Relaxed structures: Al2NP

Superlattices of Al2NP and Ga2NP were built with (10-10) interfaces. Each has n planes of Al and then n of Ga, and n was varied. Indices refer to the conventional cell of the ordered crystal (R3m). Each stands free: its atoms and lattice relaxed, so the two kinds of layer share one in-plane lattice. The two pure crystals are given unstrained, in the same structure.

AlGaNP (Pm), 2 + 2 superlattice, relaxed in PBE:
{"group": "Pm", "cell": {"a": 7.135, "b": 3.502, "c": 10.081, "beta": 90.84}, "sites": [["Al", "1a", 0.2259, 0, 0.7857], ["Al", "1a", 0.2826, 0, 0.2537], ["Al", "1b", 0.4658, 0.5, 0.0291], ["Al", "1b", 0.5327, 0.5, 0.5061], ["Ga", "1a", 0.7311, 0, 0.2823], ["Ga", "1a", 0.7736, 0, 0.7573], ["Ga", "1b", 0.0214, 0.5, 0.0069], ["Ga", "1b", 0.9893, 0.5, 0.5358], ["N", "1a", 0.0087, 0, 0.6539], ["N", "1a", 0.4855, 0, 0.1351], ["N", "1b", 0.2498, 0.5, 0.8936], ["N", "1b", 0.7482, 0.5, 0.399], ["P", "1a", 0.4935, 0, 0.6471], ["P", "1a", 0.9984, 0, 0.1494], ["P", "1b", 0.252, 0.5, 0.3956], ["P", "1b", 0.7415, 0.5, 0.8991]]}

AlGaNP (Pm), 3 + 3 superlattice, relaxed in PBE:
{"group": "Pm", "cell": {"a": 6.107, "b": 3.514, "c": 17.594, "beta": 90.01}, "sites": [["Al", "1a", 0.6914, 0, 0.8132], ["Al", "1a", 0.6975, 0, 0.3427], ["Al", "1b", 0.526, 0.5, 0.4792], ["Al", "1b", 0.5303, 0.5, 0.0086], ["Al", "1b", 0.8578, 0.5, 0.6765], ["Al", "1b", 0.8606, 0.5, 0.1472], ["Ga", "1a", 0.0199, 0, 0.0057], ["Ga", "1a", 0.0326, 0, 0.4843], ["Ga", "1a", 0.3625, 0, 0.1495], ["Ga", "1a", 0.3643, 0, 0.6711], ["Ga", "1b", 0.1922, 0.5, 0.3382], ["Ga", "1b", 0.1995, 0.5, 0.817], ["N", "1a", 0.0161, 0, 0.1191], ["N", "1a", 0.3702, 0, 0.7842], ["N", "1a", 0.6821, 0, 0.4502], ["N", "1b", 0.2034, 0.5, 0.4513], ["N", "1b", 0.5388, 0.5, 0.1161], ["N", "1b", 0.8475, 0.5, 0.7841], ["P", "1a", 0.0246, 0, 0.6188], ["P", "1a", 0.367, 0, 0.2831], ["P", "1a", 0.6877, 0, 0.9476], ["P", "1b", 0.1965, 0.5, 0.9515], ["P", "1b", 0.5333, 0.5, 0.6136], ["P", "1b", 0.8573, 0.5, 0.2826]]}
